Sc2Zn2O5 (P-3m1)

The starting structure is that of Ge2Sb2Te5 (P-3m1), with Sb replaced by Sc and Te replaced by O and Ge replaced by Zn.

Method
We optimised the atoms and lattice with plane-wave rev-vdW-DF2 in VASP, keeping the symmetry. We then ran G0W0@PBE (ABINIT) on the result. For comparison we relaxed it with r2SCAN+rVV10 (VASP).

Computing times, on virtual CPUs of a shared AMD EPYC server
Method | k-points | One run
rev-vdW-DF2 (VASP) | 9×9×2 | not given
r2SCAN+rVV10 (VASP) | 9×9×2 | not given
TASK (VASP) | 9×9×2 | not given
RS-DDH (VASP) | 5×5×1 | not given
HSE06 (VASP) | 5×5×1 | not given
G0W0@PBE (ABINIT) | 4×4×1 | 16 min on 8 CPUs
evGW0@r2SCAN (VASP) | 5×5×1 | not given
RPA@r2SCAN (VASP) | n/a | not given
G0W0+BSE (VASP) | 9×9×2 | not given
One run is the wall time to compute the 9-atom cell from scratch, at fixed geometry with those k-points, plus any analysis of its bands, orbitals and charges, which differs between methods. One run of RS-DDH (VASP) leaves out the run for its permittivity. The time of a method with +BSE in its name includes its semilocal bands and screening, but not the run whose gap it borrows. The RPA's time for a cell covers about twenty starts of its program, on the primitive cell and several k-meshes, which count as one run.

The G0W0@PBE k-mesh misses a band edge, which was reached by a step of 0.11 eV along the rev-vdW-DF2 bands.

Properties
Property | rev-vdW-DF2 | G0W0@PBE | r2SCAN+rVV10
Band gap (eV) | 2.56 | 3.81 | 3.18
Formation energy (eV/atom) | −2.630 | n/a | −2.763
Volume per atom (Å³) | 11.55 | n/a | 11.29
Bulk modulus (GPa) | 76 | n/a | n/a
Harmonic-mean electron mass (m_e) | 0.453 | n/a | 0.466
Harmonic-mean hole mass (m_e) | n/a | n/a | 1.31

In rev-vdW-DF2 the gap is direct; the valence edge is mainly O p; the conduction edge is mainly Zn s, O p and O s. The self-consistent evGW0@r2SCAN in the program VASP gives a band gap of 4.54 eV. Excitons were added by the Bethe-Salpeter equation (G0W0+BSE, in VASP), on r2SCAN bands moved rigidly to the gap of G0W0@PBE. The equation's k-mesh and limited bands can put its refractive index 5% off, or 10% near the absorption edge. Too narrow a borrowed gap puts the excitons too low by as much, and an index too high. In G0W0+BSE, the mean refractive index at 589 nm is 2.21.

Stability
At 0 K, rev-vdW-DF2 finds no imaginary vibration at the zone centre. The RPA's numerical error is about 5 meV per atom in a crystal with a clear gap and 15 in one without, or at times three times that, so it doesn't resolve smaller differences. In RPA@r2SCAN (VASP), at the rev-vdW-DF2 geometry and so with some strain energy, this crystal's formation energy from the elements is −2.730 eV/atom.

Structure
The crystal is trigonal (P-3m1). Its primitive cell in extended XYZ format, in Å:
9
Lattice="3.163 0 0 -1.5815 2.7393 0 0 0 11.9968" pbc="T T T"
O 0 0 0
O 1.582 0.913 9.591
O 0 1.826 2.406
O 0 1.826 7.39
O 1.582 0.913 4.606
Sc 0 0 8.17
Sc 0 0 3.827
Zn 0 1.826 10.792
Zn 1.582 0.913 1.205

Sc has 6 O at 1.99 to 2.31 Å; Zn has 6 O at 2.19 Å.